Crystal record: Ba2Co6P5 (I4/mmm)

The starting structure is that of Eu2Cu6P5 (I4/mmm), with Cu replaced by Co, and Eu replaced by Ba.

Method
VASP relaxed the atoms and the lattice in PBE, with PBE PAW potentials (P, Co, Ba_sv_GW), a 520 eV cutoff, Gaussian smearing of 0.1 eV and 7×7×7 k-points along the computed cell's own vectors. The spins are collinear and spin–orbit coupling is left out, so no moment has an orbital part. An atom's moment is the part within a sphere round it, so the atoms' moments needn't add up to the cell's. In a test, a search of spin orders like the one below ended with antiparallel spins for three in four known antiferromagnets, and with parallel ones for seven in eight ferromagnets.

Computing times, on virtual CPUs of a shared Intel Xeon server
Method | k-points | Work | Runs | Total CPU time
PBE (VASP) | 7×7×7 | 1 cell of 13 atoms, relaxed | 7 | 3.7 h
A total includes any relaxation, mostly from another method's geometry, and further runs for band edges, spin states, other properties or references, whose cells and meshes can differ.

The atoms moved far, or the cell changed much in shape, as it relaxed. So its bonds may not be those of the starting structure. The PBE formation energy is against the pure elements, each relaxed by the same method, and has no fitted corrections. In a test on known compounds, such values lay typically 0.05 eV per atom from measured enthalpies, and over 0.18 in one case of ten. It doesn't show whether the crystal is stable against other compounds.

Structure
The crystal is tetragonal, I4/mmm (No. 139), with a = 3.708 Å, c = 30.667 Å. These and the sites are of the conventional cell, and the computed one has 13 atoms.

Element | Site | Position | Spin moment in PBE (μB)
P | 2b | 0, 0, 1/2 | 0.00
P | 4e | 0, 0, 0.0814 | 0.00
P | 4e | 0, 0, 0.2111 | 0.00
Co | 8g | 0, 1/2, 0.0425 | 0.00
Co | 4d | 0, 1/2, 1/4 | 0.12
Ba | 4e | 0, 0, 0.3556 | 0.00

Results
Net spin moment of the 13-atom cell: PBE gives 0.25 μB
Formation energy: PBE gives −0.789 eV/atom
Volume: PBE gives 16.22 Å³ per atom

In PBE the state given has parallel spins, and no gap or one of under 0.1 eV. Its spins started with sizes of 2.5 μB on Co. The crystal was first relaxed from a start with parallel spins, and two other patterns of signs were then tried at that geometry. The first state is the one given. The nearest other had antiparallel spins that cancel, and lay within 1 meV per atom of Co of it, above or below. So small a difference leaves the true order open. The relaxation kept the symmetry of the atoms and their starting spins. Any distortions of under 0.02 Å were then averaged out.